Relaxed structures: GeC

Biaxial strain was applied to GeC in the (10-10) plane. Positive strain is tensile. The atoms and the rest of the lattice relaxed, so that the only stress is the imposed one.

GeC (R-3m), relaxed in WC (GPAW):
{"group": "R-3m", "cell": {"a": 3.23, "c": 16.395}, "sites": [["C", "6c", 0, 0, 0.0474], ["Ge", "6c", 0, 0, 0.4251]]}

GeC (R-3m), relaxed in OFR2 (VASP):
{"group": "R-3m", "cell": {"a": 3.231, "c": 16.382}, "sites": [["C", "6c", 0, 0, 0.0482], ["Ge", "6c", 0, 0, 0.4254]]}

GeC (R-3m), -1.5% biaxial strain in the (10-10) plane, relaxed in r2SCAN (VASP):
{"group": "C2/m", "cell": {"a": 5.615, "b": 3.18, "c": 5.707, "beta": 109.36}, "sites": [["C", "4i", 0.049, 0, 0.1452], ["Ge", "4i", 0.075, 0.5, 0.7237]]}

GeC (R-3m), -1.5% biaxial strain in the (10-10) plane, relaxed in PBEsol (Quantum ESPRESSO):
{"group": "C2/m", "cell": {"a": 5.602, "b": 3.171, "c": 5.696, "beta": 109.39}, "sites": [["C", "4i", 0.0488, 0, 0.1443], ["Ge", "4i", 0.0749, 0.5, 0.7237]]}

GeC (R-3m), -1.5% biaxial strain in the (10-10) plane, relaxed in WC (GPAW):
{"group": "C2/m", "cell": {"a": 5.623, "b": 3.182, "c": 5.708, "beta": 109.43}, "sites": [["C", "4i", 0.0486, 0, 0.1436], ["Ge", "4i", 0.075, 0.5, 0.7238]]}

GeC (R-3m), -1.5% biaxial strain in the (10-10) plane, relaxed in OFR2 (VASP):
{"group": "C2/m", "cell": {"a": 5.62, "b": 3.183, "c": 5.702, "beta": 109.39}, "sites": [["C", "4i", 0.0491, 0, 0.1458], ["Ge", "4i", 0.075, 0.5, 0.7232]]}

GeC (R-3m), +1.5% biaxial strain in the (10-10) plane, relaxed in r2SCAN (VASP):
{"group": "C2/m", "cell": {"a": 5.571, "b": 3.277, "c": 5.845, "beta": 108.33}, "sites": [["C", "4i", 0.0471, 0, 0.1428], ["Ge", "4i", 0.0749, 0.5, 0.7256]]}

GeC (R-3m), +1.5% biaxial strain in the (10-10) plane, relaxed in PBEsol (Quantum ESPRESSO):
{"group": "C2/m", "cell": {"a": 5.553, "b": 3.268, "c": 5.831, "beta": 108.28}, "sites": [["C", "4i", 0.0466, 0, 0.1417], ["Ge", "4i", 0.0749, 0.5, 0.7256]]}

GeC (R-3m), +1.5% biaxial strain in the (10-10) plane, relaxed in WC (GPAW):
{"group": "C2/m", "cell": {"a": 5.57, "b": 3.279, "c": 5.842, "beta": 108.3}, "sites": [["C", "4i", 0.0464, 0, 0.1411], ["Ge", "4i", 0.0749, 0.5, 0.7257]]}

GeC (R-3m), +1.5% biaxial strain in the (10-10) plane, relaxed in OFR2 (VASP):
{"group": "C2/m", "cell": {"a": 5.576, "b": 3.28, "c": 5.839, "beta": 108.34}, "sites": [["C", "4i", 0.0471, 0, 0.1435], ["Ge", "4i", 0.0749, 0.5, 0.7248]]}

GeC (R-3m), +3% biaxial strain in the (10-10) plane, relaxed in r2SCAN (VASP):
{"group": "C2/m", "cell": {"a": 5.552, "b": 3.325, "c": 5.915, "beta": 107.86}, "sites": [["C", "4i", 0.0461, 0, 0.1415], ["Ge", "4i", 0.0752, 0.5, 0.7269]]}

GeC (R-3m), +3% biaxial strain in the (10-10) plane, relaxed in PBEsol (Quantum ESPRESSO):
{"group": "C2/m", "cell": {"a": 5.532, "b": 3.316, "c": 5.901, "beta": 107.79}, "sites": [["C", "4i", 0.0457, 0, 0.1404], ["Ge", "4i", 0.075, 0.5, 0.7269]]}

GeC (R-3m), +3% biaxial strain in the (10-10) plane, relaxed in WC (GPAW):
{"group": "C2/m", "cell": {"a": 5.547, "b": 3.327, "c": 5.912, "beta": 107.8}, "sites": [["C", "4i", 0.0454, 0, 0.1397], ["Ge", "4i", 0.075, 0.5, 0.727]]}

GeC (R-3m), +3% biaxial strain in the (10-10) plane, relaxed in OFR2 (VASP):
{"group": "C2/m", "cell": {"a": 5.553, "b": 3.328, "c": 5.909, "beta": 107.87}, "sites": [["C", "4i", 0.0463, 0, 0.1422], ["Ge", "4i", 0.0748, 0.5, 0.7261]]}

GeC (R-3m), +3% biaxial strain in the (10-10) plane, other dimensions held, relaxed in r2SCAN (VASP):
{"group": "C2/m", "cell": {"a": 5.592, "b": 3.325, "c": 5.931, "beta": 108.32}, "sites": [["C", "4i", 0.0467, 0, 0.1416], ["Ge", "4i", 0.0748, 0.5, 0.727]]}

GeC (R-3m), +3% biaxial strain in the (10-10) plane, other dimensions held, relaxed in PBEsol (Quantum ESPRESSO):
{"group": "C2/m", "cell": {"a": 5.576, "b": 3.316, "c": 5.918, "beta": 108.3}, "sites": [["C", "4i", 0.0463, 0, 0.1404], ["Ge", "4i", 0.0746, 0.5, 0.727]]}

GeC (R-3m), +3% biaxial strain in the (10-10) plane, other dimensions held, relaxed in WC (GPAW):
{"group": "C2/m", "cell": {"a": 5.595, "b": 3.327, "c": 5.93, "beta": 108.33}, "sites": [["C", "4i", 0.0461, 0, 0.1398], ["Ge", "4i", 0.0746, 0.5, 0.7272]]}

GeC (R-3m), +3% biaxial strain in the (10-10) plane, other dimensions held, relaxed in OFR2 (VASP):
{"group": "C2/m", "cell": {"a": 5.596, "b": 3.328, "c": 5.926, "beta": 108.35}, "sites": [["C", "4i", 0.0469, 0, 0.1422], ["Ge", "4i", 0.0745, 0.5, 0.7263]]}
